Relaxed structures: ZrTiGe2

Films of ZrTiGe2 with (010) faces were cut to different thicknesses. Each has the bulk's composition, and bare surfaces. Indices refer to the conventional cell of the ordered crystal (Amm2). The in-plane lattice was held at the bulk's, and all atoms relaxed.

The (010) surface of ZrTiGe2 (Amm2), 3.9 Å film, relaxed in PBE (VASP):
8
Lattice="4.9007 0 0 0 7.554 0 0 0 14.9326" pbc="T T F"
Ge 4.739 1.927 6.337
Ge 4.739 5.627 6.337
Zr 2.622 3.777 6.359
Ti 1.607 0 6.744
Ti 4.057 0 8.188
Ge 2.289 1.927 8.596
Zr 0.172 3.777 8.574
Ge 2.289 5.627 8.596

The (010) surface of ZrTiGe2 (Amm2), 5.8 Å film, relaxed in PBE (VASP):
12
Lattice="4.9007 0 0 0 7.554 0 0 0 16.8652" pbc="T T F"
Ge 4.538 1.781 6.342
Ge 4.538 5.773 6.342
Zr 2.681 3.777 6.407
Ti 1.587 0 6.923
Ti 4.346 0 8.433
Ge 2.512 1.963 8.433
Zr 0.166 3.777 8.433
Ge 2.512 5.591 8.433
Ti 1.587 0 9.943
Ge 4.538 1.781 10.523
Zr 2.681 3.777 10.458
Ge 4.538 5.773 10.523

The (010) surface of ZrTiGe2 (Amm2), 7.7 Å film, relaxed in PBE (VASP):
16
Lattice="4.9007 0 0 0 7.554 0 0 0 18.7978" pbc="T T F"
Zr 2.616 3.777 6.329
Ge 4.36 1.654 6.366
Ge 4.36 5.9 6.366
Ti 1.575 0 6.799
Zr 0.176 3.777 8.331
Ge 2.494 1.923 8.362
Ge 2.494 5.631 8.362
Ti 4.439 0 8.678
Ti 1.989 0 10.12
Ge 0.044 1.923 10.436
Ge 0.044 5.631 10.436
Zr 2.626 3.777 10.467
Ti 4.025 0 11.998
Ge 1.91 1.654 12.432
Ge 1.91 5.9 12.432
Zr 0.165 3.777 12.469
